Computed properties of BaRh3Ga2 (P6/mmm)

This crystal was built from BaRh3Sn2 (P6/mmm) by replacing Sn by Ga.

How was it computed?
We optimised the atoms and lattice with plane-wave r2SCAN, keeping the symmetry. For comparison we relaxed it with PBEsol.

Computing times, on virtual CPUs of a shared AMD EPYC server
Method | k-points | One run
r2SCAN | 8×8×10 | 44 s on 1 CPU
PBEsol | 8×8×10 | 30 s on 1 CPU
r2SCAN+SOC | 8×8×10 | 74 s on 1 CPU
HSE06 | 7×7×8 | 35 s on 6 CPUs
HISS | 7×7×8 | 38 s on 6 CPUs
One run is the wall time to compute the 6-atom cell from scratch, at fixed geometry with those k-points, plus any analysis of its bands, orbitals and charges, which differs between methods.

The plasma energy is the unscreened one, from the bands' slopes on the Fermi surface, which was sampled on a fine grid of its own, and not on the k-mesh. It is not the plasmon's energy, which is shifted by transitions between bands. Among metals that have been measured, Drude fits to optical data mostly come within 10% of such values for simple and noble metals. They are up to about 40% lower for transition metals and their compounds, and lower still for strongly correlated ones. The mean over directions is a root mean square, and can be far from the value in any one direction: here the values in the basal plane and along c differ by a factor of up to 2.1. The product ρλ of resistivity and mean free path follows from the Fermi surface alone, which was sampled on a fine grid of its own, and not on the k-mesh. It assumes one mean free path λ for all electrons, and gives neither ρ nor λ by itself. The smaller it is, the less resistivity a thin film's or wire's surfaces add. As a guide to real films it is rough: among metals that have been measured, fits to resistivity against thickness match it for some, and are larger for most, at times tenfold. The mean over directions is a harmonic one, and can be far from the value in any one direction: here the values in the basal plane and along c differ by a factor of up to 3.3.

What does the calculation predict?
Formation energy (eV/atom): r2SCAN gives −0.672, PBEsol gives −0.607
Volume per atom (Å³): r2SCAN gives 18.32, PBEsol gives 17.90
Drude plasma energy (mean over directions), in eV: r2SCAN gives 5.24, PBEsol gives 5.17
Resistivity times mean free path, ρλ (mean over directions), in 10⁻¹⁶ Ω m²: r2SCAN gives 13.1, PBEsol gives 12.9

It has no band gap in r2SCAN, and the states at the Fermi level are mainly Rh d. It has none in HSE06 or HISS either.

What is known of its stability?
At 0 K, PBEsol finds no imaginary vibration in a supercell of 72 atoms.

Where are the atoms?
Hexagonal, P6/mmm (No. 191), with a = 5.831 Å, c = 3.733 Å
Rh 3g (0, 1/2, 1/2)
Ga 2c (1/3, 2/3, 0)
Ba 1a (0, 0, 0)